Relaxed structures: Cu3Co4Ni5

Hydrostatic pressure was applied to Cu3Co4Ni5. The atoms and the lattice relaxed at each pressure.

Cu3Co4Ni5 (Pmm2), spin-polarized, relaxed in r2SCAN (VASP):
{"group": "Pmm2", "cell": {"a": 3.442, "b": 3.569, "c": 10.684}, "sites": [["Co", "1b", 0, 0.5, 0.1688], ["Co", "1b", 0, 0.5, 0.8314], ["Co", "1c", 0.5, 0, 0.1676], ["Co", "1d", 0.5, 0.5, 0.6642], ["Cu", "1a", 0, 0, 0.3376], ["Cu", "1a", 0, 0, 0.6638], ["Cu", "1a", 0, 0, 0.9981], ["Ni", "1b", 0, 0.5, 0.5027], ["Ni", "1c", 0.5, 0, 0.502], ["Ni", "1c", 0.5, 0, 0.829], ["Ni", "1d", 0.5, 0.5, 0.3351], ["Ni", "1d", 0.5, 0.5, 0.9994]]}

Cu3Co4Ni5 (Pmm2), at 5 GPa, spin-polarized, relaxed in r2SCAN (VASP):
{"group": "Pmm2", "cell": {"a": 3.412, "b": 3.543, "c": 10.588}, "sites": [["Co", "1b", 0, 0.5, 0.1687], ["Co", "1b", 0, 0.5, 0.8313], ["Co", "1c", 0.5, 0, 0.1675], ["Co", "1d", 0.5, 0.5, 0.6646], ["Cu", "1a", 0, 0, 0.3373], ["Cu", "1a", 0, 0, 0.6641], ["Cu", "1a", 0, 0, 0.9984], ["Ni", "1b", 0, 0.5, 0.5025], ["Ni", "1c", 0.5, 0, 0.5019], ["Ni", "1c", 0.5, 0, 0.8295], ["Ni", "1d", 0.5, 0.5, 0.335], ["Ni", "1d", 0.5, 0.5, 0.9992]]}

Cu3Co4Ni5 (Pmm2), at 5 GPa, spin-polarized, relaxed in PBEsol (VASP):
{"group": "Pmm2", "cell": {"a": 3.431, "b": 3.482, "c": 10.441}, "sites": [["Co", "1b", 0, 0.5, 0.168], ["Co", "1b", 0, 0.5, 0.8295], ["Co", "1c", 0.5, 0, 0.1664], ["Co", "1d", 0.5, 0.5, 0.6689], ["Cu", "1a", 0, 0, 0.3349], ["Cu", "1a", 0, 0, 0.666], ["Cu", "1a", 0, 0, 0.9989], ["Ni", "1b", 0, 0.5, 0.5011], ["Ni", "1c", 0.5, 0, 0.5018], ["Ni", "1c", 0.5, 0, 0.832], ["Ni", "1d", 0.5, 0.5, 0.3326], ["Ni", "1d", 0.5, 0.5, 0.9999]]}

Cu3Co4Ni5 (Pmm2), at 10 GPa, spin-polarized, relaxed in r2SCAN (VASP):
{"group": "Pmm2", "cell": {"a": 3.388, "b": 3.518, "c": 10.504}, "sites": [["Co", "1b", 0, 0.5, 0.1686], ["Co", "1b", 0, 0.5, 0.8311], ["Co", "1c", 0.5, 0, 0.1674], ["Co", "1d", 0.5, 0.5, 0.665], ["Cu", "1a", 0, 0, 0.3369], ["Cu", "1a", 0, 0, 0.6643], ["Cu", "1a", 0, 0, 0.9985], ["Ni", "1b", 0, 0.5, 0.5023], ["Ni", "1c", 0.5, 0, 0.5019], ["Ni", "1c", 0.5, 0, 0.8298], ["Ni", "1d", 0.5, 0.5, 0.3349], ["Ni", "1d", 0.5, 0.5, 0.9992]]}

Cu3Co4Ni5 (Pmm2), at 10 GPa, spin-polarized, relaxed in PBEsol (VASP):
{"group": "Pmm2", "cell": {"a": 3.408, "b": 3.458, "c": 10.37}, "sites": [["Co", "1b", 0, 0.5, 0.1679], ["Co", "1b", 0, 0.5, 0.8297], ["Co", "1c", 0.5, 0, 0.1664], ["Co", "1d", 0.5, 0.5, 0.6688], ["Cu", "1a", 0, 0, 0.3348], ["Cu", "1a", 0, 0, 0.6661], ["Cu", "1a", 0, 0, 0.9989], ["Ni", "1b", 0, 0.5, 0.501], ["Ni", "1c", 0.5, 0, 0.5017], ["Ni", "1c", 0.5, 0, 0.8321], ["Ni", "1d", 0.5, 0.5, 0.3327], ["Ni", "1d", 0.5, 0.5, 0.9999]]}

Cu3Co4Ni5 (Pmm2), at 15 GPa, spin-polarized, relaxed in r2SCAN (VASP):
{"group": "Pmm2", "cell": {"a": 3.367, "b": 3.493, "c": 10.43}, "sites": [["Co", "1b", 0, 0.5, 0.1685], ["Co", "1b", 0, 0.5, 0.831], ["Co", "1c", 0.5, 0, 0.1674], ["Co", "1d", 0.5, 0.5, 0.6655], ["Cu", "1a", 0, 0, 0.3367], ["Cu", "1a", 0, 0, 0.6645], ["Cu", "1a", 0, 0, 0.9985], ["Ni", "1b", 0, 0.5, 0.502], ["Ni", "1c", 0.5, 0, 0.5018], ["Ni", "1c", 0.5, 0, 0.8302], ["Ni", "1d", 0.5, 0.5, 0.3348], ["Ni", "1d", 0.5, 0.5, 0.9992]]}

Cu3Co4Ni5 (Pmm2), at 15 GPa, spin-polarized, relaxed in PBEsol (VASP):
{"group": "Pmm2", "cell": {"a": 3.388, "b": 3.437, "c": 10.306}, "sites": [["Co", "1b", 0, 0.5, 0.1679], ["Co", "1b", 0, 0.5, 0.8298], ["Co", "1c", 0.5, 0, 0.1664], ["Co", "1d", 0.5, 0.5, 0.6686], ["Cu", "1a", 0, 0, 0.3347], ["Cu", "1a", 0, 0, 0.6661], ["Cu", "1a", 0, 0, 0.999], ["Ni", "1b", 0, 0.5, 0.501], ["Ni", "1c", 0.5, 0, 0.5016], ["Ni", "1c", 0.5, 0, 0.8322], ["Ni", "1d", 0.5, 0.5, 0.3327], ["Ni", "1d", 0.5, 0.5, 0.9999]]}

Cu3Co4Ni5 (Pmm2), at 20 GPa, spin-polarized, relaxed in r2SCAN (VASP):
{"group": "Pmm2", "cell": {"a": 3.35, "b": 3.469, "c": 10.361}, "sites": [["Co", "1b", 0, 0.5, 0.1684], ["Co", "1b", 0, 0.5, 0.8308], ["Co", "1c", 0.5, 0, 0.1672], ["Co", "1d", 0.5, 0.5, 0.6658], ["Cu", "1a", 0, 0, 0.3364], ["Cu", "1a", 0, 0, 0.6648], ["Cu", "1a", 0, 0, 0.9986], ["Ni", "1b", 0, 0.5, 0.5018], ["Ni", "1c", 0.5, 0, 0.5018], ["Ni", "1c", 0.5, 0, 0.8305], ["Ni", "1d", 0.5, 0.5, 0.3347], ["Ni", "1d", 0.5, 0.5, 0.9991]]}

Cu3Co4Ni5 (Pmm2), at 20 GPa, spin-polarized, relaxed in PBEsol (VASP):
{"group": "Pmm2", "cell": {"a": 3.369, "b": 3.417, "c": 10.247}, "sites": [["Co", "1b", 0, 0.5, 0.1678], ["Co", "1b", 0, 0.5, 0.83], ["Co", "1c", 0.5, 0, 0.1664], ["Co", "1d", 0.5, 0.5, 0.6685], ["Cu", "1a", 0, 0, 0.3346], ["Cu", "1a", 0, 0, 0.6661], ["Cu", "1a", 0, 0, 0.999], ["Ni", "1b", 0, 0.5, 0.5009], ["Ni", "1c", 0.5, 0, 0.5015], ["Ni", "1c", 0.5, 0, 0.8323], ["Ni", "1d", 0.5, 0.5, 0.3328], ["Ni", "1d", 0.5, 0.5, 0.9999]]}
